Relaxed structures: MoVS4

In MoVS4, one S atom in 16 (next to 3 Mo) was replaced by P, Sb or I. All runs used one cell of 24 atoms, in which the atoms and the lattice relaxed.

Sb substituting for S (next to 3 Mo) in MoVS4 (P-6m2), 1 in 16, spin-polarized, relaxed in PBE+D3(BJ):
{"group": "P3m1", "cell": {"a": 6.311, "c": 11.775}, "sites": [["Mo", "1c", "2/3", "1/3", 0.9956], ["Mo", "3d", 0.1674, 0.3349, 0.9953], ["S", "1a", 0, 0, 0.8666], ["S", "1c", "2/3", "1/3", 0.3738], ["S", "1c", "2/3", "1/3", 0.6249], ["S", "3d", 0.1656, 0.3312, 0.3766], ["S", "3d", 0.1678, 0.3355, 0.625], ["S", "3d", 0.5, 0, 0.863], ["S", "3d", 0.5005, 0.001, 0.1279], ["Sb", "1a", 0, 0, 0.1742], ["V", "1a", 0, 0, 0.504], ["V", "3d", 0.5012, 0.0024, 0.4992]]}

I substituting for S (next to 3 Mo) in MoVS4 (P-6m2), 1 in 16, spin-polarized, relaxed in PBE+D3(BJ):
{"group": "P3m1", "cell": {"a": 6.314, "c": 11.929}, "sites": [["I", "1a", 0, 0, 0.1628], ["Mo", "1c", "2/3", "1/3", 0.9936], ["Mo", "3d", 0.1689, 0.3378, 0.9943], ["S", "1a", 0, 0, 0.8664], ["S", "1c", "2/3", "1/3", 0.3778], ["S", "1c", "2/3", "1/3", 0.6266], ["S", "3d", 0.0012, 0.5006, 0.8618], ["S", "3d", 0.1668, 0.3335, 0.6253], ["S", "3d", 0.1676, 0.3353, 0.3804], ["S", "3d", 0.5003, 0.0005, 0.1253], ["V", "1a", 0, 0, 0.503], ["V", "3d", 0.5017, 0.0035, 0.5029]]}
